Ga7N6As (R3m)

Ga7N6As was built from Ga7P6As (R3m; itself made from GaP by substitution) by replacing P by N.

Structure relaxed by PBE in the program VASP. Relaxed separately: the machine-learned potential PET-OMAD-S.

Computing times, on virtual CPUs of a shared server
Method | k-points | One run
PBE (VASP) | 10×10×10 | 2.9 min on 12 CPUs
PET-OMAD-S | n/a | under 1 s on 1 CPU
One run is the wall time to compute the 14-atom cell from scratch, at fixed geometry with those k-points, plus any analysis of its bands, orbitals and charges, which differs between methods.

The density of states is a broadened average over interpolated bands, and can be 20% or more from the value at the Fermi level itself. The orbitals' densities at the program's own Fermi level add up to more than the PBE density of states. Two such values in three are over 10% too low, and some by half.

data_Ga7N6As
_symmetry_space_group_name_H-M 'R3m'
_symmetry_Int_Tables_number 160
_cell_length_a 3.285
_cell_length_b 3.285
_cell_length_c 59.03
_cell_angle_alpha 90
_cell_angle_beta 90
_cell_angle_gamma 120
loop_
_atom_site_label
_atom_site_fract_x
_atom_site_fract_y
_atom_site_fract_z
N1 0 0 0.9661
N2 0 0 0.2552
N3 0 0 0.544
N4 0 0 0.0988
N5 0 0 0.388
N6 0 0 0.677
Ga1 0 0 0.9996
Ga2 0 0 0.2889
Ga3 0 0 0.5781
Ga4 0 0 0.8671
Ga5 0 0 0.132
Ga6 0 0 0.4212
Ga7 0 0 0.7104
As1 0 0 0.8235

Formation energy (eV/atom): PBE gives −0.283, PET-OMAD-S gives −0.427
Volume per atom (Å³): PBE gives 13.13, PET-OMAD-S gives 12.62
Bulk modulus (GPa): PET-OMAD-S gives 147
Density of states within 0.4 eV of E_F (states/eV per atom): PBE gives 0.12

It has no band gap in PBE. The tight-binding model GFN1-xTB disagrees on the bulk modulus, giving 86 GPa. Local-orbital LDA in the program CP2K disagrees on the formation energy, giving −0.573 eV/atom.

At 0 K, PET-OMAD-S finds no imaginary vibration in a supercell of 56 atoms.